Relaxed structures: Cu2GeSeTe2

One point defect at a time was put into Cu2GeSeTe2: Se vacancy; Ge-on-Se antisite; Te vacancy. The perfect cell has 36 atoms. Its lattice was held, and the atoms relaxed.

A neutral Se vacancy in Cu2GeSeTe2 (Cmc21), 36-atom cell, relaxed in r2SCAN:
35
Lattice="0 -7.0911 -6.8087 -6.2218 3.5455 -6.8087 6.2218 3.5455 -6.8087" pbc="T T T"
Te -2.132 -1.209 -17.903
Te 2.132 -1.209 -17.903
Se 0 2.269 -17.863
Se 0 -2.372 -14.471
Te -2.128 1.084 -14.518
Te 2.128 1.084 -14.518
Se 0 4.723 -14.474
Te -4.255 -2.285 -14.436
Te 4.255 -2.285 -14.436
Ge 0 2.355 -13.654
Cu -2.014 -1.336 -13.648
Cu 2.014 -1.336 -13.648
Se 0 -4.724 -11.088
Te -2.03 -1.275 -11.103
Te 2.03 -1.275 -11.103
Se 0 2.291 -11.086
Te -4.124 2.354 -10.997
Te 4.124 2.354 -10.997
Cu -4.217 -2.317 -10.256
Cu 4.217 -2.317 -10.256
Cu -1.958 1.147 -10.286
Cu 1.958 1.147 -10.286
Ge 0 4.647 -10.233
Ge 0 -2.505 -9.829
Te -2.115 1.226 -7.733
Te 2.115 1.226 -7.733
Ge 0 -4.135 -6.844
Cu -4.278 2.339 -6.834
Cu 4.278 2.339 -6.834
Ge 0 2.4 -6.756
Cu -2.333 -1.016 -6.661
Cu 2.333 -1.016 -6.661
Ge 0 -2.533 -3.408
Cu -1.935 1.237 -3.36
Cu 1.935 1.237 -3.36

A neutral Se vacancy in Cu2GeSeTe2 (Cmc21), 36-atom cell, relaxed in PBEsol (doubtful: it relaxed to a cell whose proportions differ from the given one's by over 8%):
35
Lattice="0 -7.026 -6.7659 -6.176 3.513 -6.7659 6.176 3.513 -6.7659" pbc="T T T"
Te -2.135 -1.18 -17.801
Te 2.135 -1.18 -17.801
Se 0 2.237 -17.773
Se 0 -2.331 -14.37
Te -2.13 1.049 -14.443
Te 2.13 1.049 -14.443
Se 0 4.715 -14.358
Te -4.228 -2.248 -14.347
Te 4.228 -2.248 -14.347
Cu -1.995 -1.336 -13.557
Cu 1.995 -1.336 -13.557
Ge 0 2.33 -13.563
Se 0 -4.702 -10.987
Te -2.019 -1.27 -11.032
Te 2.019 -1.27 -11.032
Se 0 2.235 -11.001
Te -4.078 2.348 -10.935
Te 4.078 2.348 -10.935
Cu -4.198 -2.288 -10.196
Cu 4.198 -2.288 -10.196
Cu -1.95 1.134 -10.225
Cu 1.95 1.134 -10.225
Ge 0 4.601 -10.169
Ge 0 -2.496 -9.72
Te -2.119 1.2 -7.692
Te 2.119 1.2 -7.692
Ge 0 -4.019 -6.811
Cu -4.239 2.326 -6.796
Cu 4.239 2.326 -6.796
Ge 0 2.372 -6.706
Cu -2.291 -1.039 -6.632
Cu 2.291 -1.039 -6.632
Ge 0 -2.505 -3.37
Cu -1.928 1.233 -3.336
Cu 1.928 1.233 -3.336

A neutral Ge-on-Se antisite in Cu2GeSeTe2 (Cmc21), 36-atom cell, relaxed in r2SCAN:
36
Lattice="0 -7.0911 -6.8087 -6.2218 3.5455 -6.8087 6.2218 3.5455 -6.8087" pbc="T T T"
Te -2.119 -1.197 -17.884
Te 2.119 -1.197 -17.884
Se 0 2.295 -17.868
Se 0 -2.33 -14.458
Te -2.178 1.148 -14.505
Te 2.178 1.148 -14.505
Se 0 4.685 -14.467
Te -4.161 -2.39 -14.445
Te 4.161 -2.39 -14.445
Cu -1.993 -1.267 -13.651
Cu 1.993 -1.267 -13.651
Ge 0 2.329 -13.656
Te -2.062 -1.218 -11.103
Te 2.062 -1.218 -11.103
Se 0 2.325 -11.097
Se 0 -4.711 -11.035
Te -4.112 2.38 -11.036
Te 4.112 2.38 -11.036
Cu -1.964 1.201 -10.259
Cu 1.964 1.201 -10.259
Cu -4.219 -2.306 -10.239
Cu 4.219 -2.306 -10.239
Ge 0 4.652 -10.219
Ge 0 -2.42 -10
Te -2.096 1.215 -7.703
Te 2.096 1.215 -7.703
Ge 0 -2.143 -7.481
Ge 0 -4.535 -6.809
Cu -2.018 -1.149 -6.771
Cu 2.018 -1.149 -6.771
Cu -4.277 2.273 -6.805
Cu 4.277 2.273 -6.805
Ge 0 2.445 -6.753
Ge 0 -2.466 -3.405
Cu -1.94 1.247 -3.372
Cu 1.94 1.247 -3.372

A neutral Ge-on-Se antisite in Cu2GeSeTe2 (Cmc21), 36-atom cell, relaxed in PBEsol (doubtful: it relaxed to a cell whose proportions differ from the given one's by over 8%):
36
Lattice="0 -7.026 -6.7659 -6.176 3.513 -6.7659 6.176 3.513 -6.7659" pbc="T T T"
Te -2.126 -1.173 -17.788
Te 2.126 -1.173 -17.788
Se 0 2.239 -17.751
Te -4.117 -2.386 -14.356
Te 4.117 -2.386 -14.356
Se 0 -2.282 -14.357
Te -2.194 1.115 -14.434
Te 2.194 1.115 -14.434
Se 0 4.652 -14.358
Cu -1.98 -1.263 -13.571
Cu 1.98 -1.263 -13.571
Ge 0 2.281 -13.577
Te -2.06 -1.197 -11.046
Te 2.06 -1.197 -11.046
Se 0 2.278 -11.027
Te -4.061 2.383 -10.966
Te 4.061 2.383 -10.966
Se 0 -4.678 -10.932
Cu -4.187 -2.283 -10.182
Cu 4.187 -2.283 -10.182
Cu -1.947 1.194 -10.202
Cu 1.947 1.194 -10.202
Ge 0 4.612 -10.156
Ge 0 -2.387 -9.916
Te -2.094 1.191 -7.672
Te 2.094 1.191 -7.672
Ge 0 -2.081 -7.399
Ge 0 -4.489 -6.761
Cu -4.243 2.234 -6.767
Cu 4.243 2.234 -6.767
Cu -2.029 -1.131 -6.713
Cu 2.029 -1.131 -6.713
Ge 0 2.425 -6.699
Ge 0 -2.443 -3.377
Cu -1.928 1.25 -3.343
Cu 1.928 1.25 -3.343

A neutral Te vacancy in Cu2GeSeTe2 (Cmc21), 36-atom cell, relaxed in r2SCAN:
35
Lattice="0 -7.0911 -6.8087 -6.2218 3.5455 -6.8087 6.2218 3.5455 -6.8087" pbc="T T T"
Te -2.027 -1.276 -17.8
Se -0.08 2.327 -17.844
Se -0.041 -2.379 -14.549
Te 4.07 -2.396 -14.47
Te -2.134 1.183 -14.465
Te -4.119 -2.333 -14.405
Te 2.065 1.144 -14.448
Se -0.104 4.717 -14.398
Cu 1.877 -1.297 -13.634
Cu -1.929 -1.223 -13.644
Ge -0.041 2.375 -13.519
Se 0.088 -4.683 -11.091
Te -2.09 -1.2 -11.105
Te 2.104 -1.166 -11.084
Te 4.053 2.365 -11.055
Te -4.149 2.376 -11.048
Se -0.06 2.374 -11.028
Ge 0.377 4.839 -10.374
Ge 0.015 -2.387 -10.179
Cu 4.199 -2.379 -10.219
Cu -2.026 1.216 -10.209
Cu 1.888 1.236 -10.21
Cu -4.267 -1.797 -10.052
Te 2.068 1.155 -7.665
Se -0.017 -2.357 -7.617
Te -2.112 1.122 -7.626
Cu -4.294 2.288 -7.304
Ge -0.054 -4.686 -6.78
Cu -1.993 -1.298 -6.786
Cu 1.939 -1.254 -6.785
Ge -0.014 2.449 -6.844
Cu 4.168 2.304 -6.726
Ge -0.046 -2.416 -3.369
Cu 1.981 1.224 -3.347
Cu -1.418 0.993 -3.231

A neutral Te vacancy in Cu2GeSeTe2 (Cmc21), 36-atom cell, relaxed in PBEsol (doubtful: it relaxed to a cell whose proportions differ from the given one's by over 8%):
35
Lattice="0 -7.026 -6.7659 -6.176 3.513 -6.7659 6.176 3.513 -6.7659" pbc="T T T"
Te -2.059 -1.269 -17.682
Se -0.082 2.262 -17.715
Se -0.032 -2.333 -14.481
Te 4.025 -2.397 -14.382
Te 2.076 1.125 -14.359
Te -2.128 1.163 -14.386
Te -4.063 -2.321 -14.328
Se -0.107 4.699 -14.273
Cu 1.868 -1.288 -13.562
Cu -1.903 -1.218 -13.57
Ge -0.034 2.355 -13.422
Te -2.086 -1.167 -11.056
Se 0.074 -4.631 -11.025
Te 2.108 -1.132 -11.037
Te -4.106 2.374 -10.984
Te 4.009 2.359 -10.992
Se -0.066 2.344 -10.925
Ge 0.369 4.813 -10.33
Cu 4.151 -2.357 -10.158
Cu -2.018 1.211 -10.153
Ge 0.02 -2.341 -10.098
Cu 1.878 1.236 -10.15
Cu -4.228 -1.776 -9.986
Te -2.104 1.084 -7.601
Te 2.078 1.122 -7.632
Se -0.009 -2.315 -7.544
Cu -4.254 2.258 -7.26
Ge -0.01 2.421 -6.815
Ge -0.05 -4.658 -6.721
Cu -1.972 -1.295 -6.736
Cu 1.933 -1.251 -6.736
Cu 4.128 2.278 -6.669
Ge -0.046 -2.401 -3.33
Cu 1.916 1.22 -3.321
Cu -1.383 0.975 -3.199
